Relaxed structures: YIr2

In YIr2, one Ir atom in 16 was replaced by Cu, Pd or Ag. All runs used one cell of 24 atoms, in which the atoms and the lattice relaxed.

Cu substituting for Ir in YIr2 (Fd-3m), 1 in 16, relaxed in r2SCAN (VASP):
{"group": "R-3m", "cell": {"a": 10.723, "c": 12.875}, "sites": [["Cu", "3b", 0, 0, 0.5], ["Ir", "9d", 0, 0.5, 0.5], ["Ir", "18f", 0, 0.2489, 0], ["Ir", "18h", 0.0825, 0.165, 0.6663], ["Y", "6c", 0, 0, 0.1245], ["Y", "18h", 0.0004, 0.5002, 0.8747]]}

Pd substituting for Ir in YIr2 (Fd-3m), 1 in 16, relaxed in r2SCAN (VASP):
{"group": "R-3m", "cell": {"a": 10.69, "c": 13.06}, "sites": [["Ir", "9d", 0, 0.5, 0.5], ["Ir", "18f", 0, 0.2497, 0], ["Ir", "18h", 0.0827, 0.1655, 0.67], ["Pd", "3b", 0, 0, 0.5], ["Y", "6c", 0, 0, 0.1236], ["Y", "18h", 0.0004, 0.5002, 0.8752]]}

Pd substituting for Ir in YIr2 (Fd-3m), 1 in 16, relaxed in PBEsol (VASP):
{"group": "R-3m", "cell": {"a": 10.612, "c": 12.969}, "sites": [["Ir", "9d", 0, 0.5, 0.5], ["Ir", "18f", 0, 0.2497, 0], ["Ir", "18h", 0.0828, 0.1656, 0.6697], ["Pd", "3b", 0, 0, 0.5], ["Y", "6c", 0, 0, 0.1237], ["Y", "18h", 0.0002, 0.5001, 0.8752]]}

Ag substituting for Ir in YIr2 (Fd-3m), 1 in 16, relaxed in r2SCAN (VASP):
{"group": "R-3m", "cell": {"a": 10.725, "c": 13.05}, "sites": [["Ag", "3b", 0, 0, 0.5], ["Ir", "9d", 0, 0.5, 0.5], ["Ir", "18f", 0, 0.2491, 0], ["Ir", "18h", 0.0827, 0.1655, 0.672], ["Y", "6c", 0, 0, 0.1221], ["Y", "18h", 0.0026, 0.5013, 0.8751]]}

Ag substituting for Ir in YIr2 (Fd-3m), 1 in 16, relaxed in PBEsol (VASP):
{"group": "R-3m", "cell": {"a": 10.645, "c": 12.962}, "sites": [["Ag", "3b", 0, 0, 0.5], ["Ir", "9d", 0, 0.5, 0.5], ["Ir", "18f", 0, 0.2492, 0], ["Ir", "18h", 0.0828, 0.1656, 0.6717], ["Y", "6c", 0, 0, 0.1224], ["Y", "18h", 0.0024, 0.5012, 0.8751]]}
